Computed properties of BeGeSb2 (I-42d)

The starting structure is a calculated one from the Alexandria database (agm002138636).

The geometry is from r2SCAN (our DFT code, 500 eV cutoff) under symmetry constraints. Single-point runs followed with the hybrid HSE06 (our DFT code). Values from PBEsol (our DFT code) and the machine-learned potential PET-OMat-S follow a separate relaxation.

Computing times, on virtual CPUs of a shared AMD EPYC server
Method | k-points | One run
r2SCAN (our DFT code) | 6×6×6 | 61 s on 1 CPU
r2SCAN (VASP) | 6×6×6 | not given
PBEsol (our DFT code) | 6×6×6 | 29 s on 1 CPU
MS-B86bl (VASP) | 6×6×6 | not given
r2SCAN+D3(BJ) (our DFT code) | 6×6×6 | 35 s on 1 CPU
HISS (our DFT code) | 3×3×3 | 78 s on 1 CPU
HSE06 (our DFT code) | 3×3×3 | 70 s on 1 CPU
HSE06 (VASP) | 3×3×3 | not given
PET-OMat-S | n/a | under 1 s on 1 CPU
One run is the wall time to compute the 8-atom cell from scratch, at fixed geometry with those k-points, plus any analysis of its bands, orbitals and charges, which differs between methods. Semilocal runs correct the energies, forces and stresses of HISS (our DFT code), HSE06 (our DFT code) and HSE06 (VASP) for a coarse k-mesh, and a single run's time leaves them out.

Spin-orbit coupling is left out of the properties listed below, though the crystal holds Sb. The HSE06 k-mesh is coarse, which can put its gap about 0.1 eV off.

The crystal is tetragonal, I-42d (No. 122), with a = 5.869 Å, c = 11.790 Å. Its sites are Be 4a (0, 0, 0); Ge 4b (0, 0, 1/2); Sb 8d (0.220, 1/4, 0.1250). Be has 4 Sb at 2.45 Å; Ge has 4 Sb at 2.65 Å.

At 0 K, PBEsol finds no imaginary vibration at the zone centre.

Property | Method and value
Band gap (eV) | r2SCAN gives 0.22, HSE06 gives 0.54, PBEsol gives 0.00
Formation energy (eV/atom) | r2SCAN gives 0.003, PBEsol gives 0.065, PET-OMat-S gives 0.044
Volume per atom (Å³) | r2SCAN gives 25.38, PBEsol gives 24.93, PET-OMat-S gives 26.05
Bulk modulus (GPa) | PBEsol gives 58, PET-OMat-S gives 52
Harmonic-mean electron mass (m_e) | HSE06 gives 0.263
Harmonic-mean hole mass (m_e) | HSE06 gives 0.15
Shear modulus (GPa) | PBEsol gives 37, PET-OMat-S gives 33
Debye temperature from elasticity (K) | PBEsol gives 295, PET-OMat-S gives 280
Highest TO phonon at Γ (cm⁻¹) | PBEsol gives 502, PET-OMat-S gives 489